Relaxed structures from a DFT study of As on In's site in InSb (F-43m)

They can include metastable forms and reference structures, such as a clean host or a free molecule. Learned potentials proposed many of the starting structures, and made any amorphous part.

A periodic cell (AsIn26Sb27, charge -1, net moment 1 μB), relaxed in DD-RSH-CAM:
54
Lattice="9.7811 0 -9.7811 0 9.7811 -9.7811 9.7811 9.7811 0" pbc="T T T"
In 12.948 12.925 -19.488
In 16.284 16.329 -19.47
Sb 11.109 11.157 -18.245
Sb 14.615 14.613 -17.944
Sb 17.811 17.971 -17.772
In 12.908 9.852 -16.44
In 9.863 12.925 -16.404
In 16.276 13.043 -16.279
In 13.045 16.282 -16.298
In 9.733 6.538 -16.248
Sb 11.414 8.181 -14.676
Sb 14.623 11.36 -14.719
Sb 11.4 14.614 -14.726
Sb 14.693 17.897 -14.652
Sb 8.17 11.485 -14.633
Sb 17.951 14.609 -14.616
In 13.063 13.043 -13.065
In 6.552 6.499 -13.015
In 13.046 6.564 -13.026
In 9.78 9.801 -13.036
In 16.312 9.816 -13.028
In 9.884 16.337 -13.05
Sb 11.577 17.975 -11.509
Sb 11.455 4.901 -11.377
Sb 8.166 8.158 -11.399
Sb 14.69 8.172 -11.384
Sb 11.414 11.441 -11.405
Sb 4.938 11.485 -11.398
Sb 14.73 14.612 -11.397
Sb 8.198 14.793 -11.367
Sb 17.997 11.35 -11.33
In 3.323 6.535 -9.825
In 9.793 6.519 -9.769
In 6.531 9.802 -9.784
In 13.046 9.809 -9.769
In 9.79 13.085 -9.771
In 6.583 3.241 -9.723
Sb 11.4 14.763 -8.163
Sb 8.185 4.903 -8.104
Sb 4.895 8.181 -8.146
Sb 11.422 8.164 -8.139
Sb 8.158 11.441 -8.145
Sb 14.652 11.447 -8.117
In 3.241 3.345 -6.53
In 6.539 6.566 -6.508
In 9.794 9.809 -6.512
In 6.467 0.08 -6.405
Sb 4.901 4.938 -4.879
Sb 8.182 8.174 -4.862
Sb 11.444 11.441 -4.897
In 3.378 0.07 -3.306
In 0.05 3.233 -3.188
In 6.574 3.368 -3.214
As 9.437 9.25 -0.326
